Relaxed structures: In2GaAs3

One point defect at a time was put into In2GaAs3: Ga vacancy; As-on-Ga antisite. The perfect cell has 30 atoms. Its lattice was held, and the atoms relaxed.

A neutral Ga vacancy in In2GaAs3 (I-4m2), 30-atom cell, relaxed in PBEsol (VASP):
{"group": "I-4", "cell": {"a": 9.4, "c": 17.884}, "sites": [["As", "2d", 0, 0.5, 0.75], ["As", "4f", 0, 0.5, 0.0746], ["As", "8g", 0.0936, 0.1827, 0.9368], ["As", "8g", 0.1005, 0.2, 0.5755], ["As", "8g", 0.1025, 0.2007, 0.2485], ["Ga", "8g", 0.1036, 0.6984, 0.5031], ["In", "4e", 0, 0, 0.3355], ["In", "8g", 0.0898, 0.7037, 0.8414], ["In", "8g", 0.1031, 0.7066, 0.1596]]}

A neutral As-on-Ga antisite in In2GaAs3 (I-4m2), 30-atom cell, relaxed in PBEsol (VASP):
{"group": "I-4", "cell": {"a": 9.4, "c": 17.884}, "sites": [["As", "2b", 0, 0, 0.5], ["As", "2c", 0, 0.5, 0.25], ["As", "4f", 0, 0.5, 0.5754], ["As", "8g", 0.0988, 0.1991, 0.7494], ["As", "8g", 0.103, 0.1979, 0.0751], ["As", "8g", 0.1053, 0.2116, 0.4231], ["Ga", "8g", 0.0931, 0.7014, 0.9993], ["In", "4e", 0, 0, 0.1628], ["In", "8g", 0.1011, 0.6989, 0.6634], ["In", "8g", 0.1015, 0.6989, 0.3369]]}
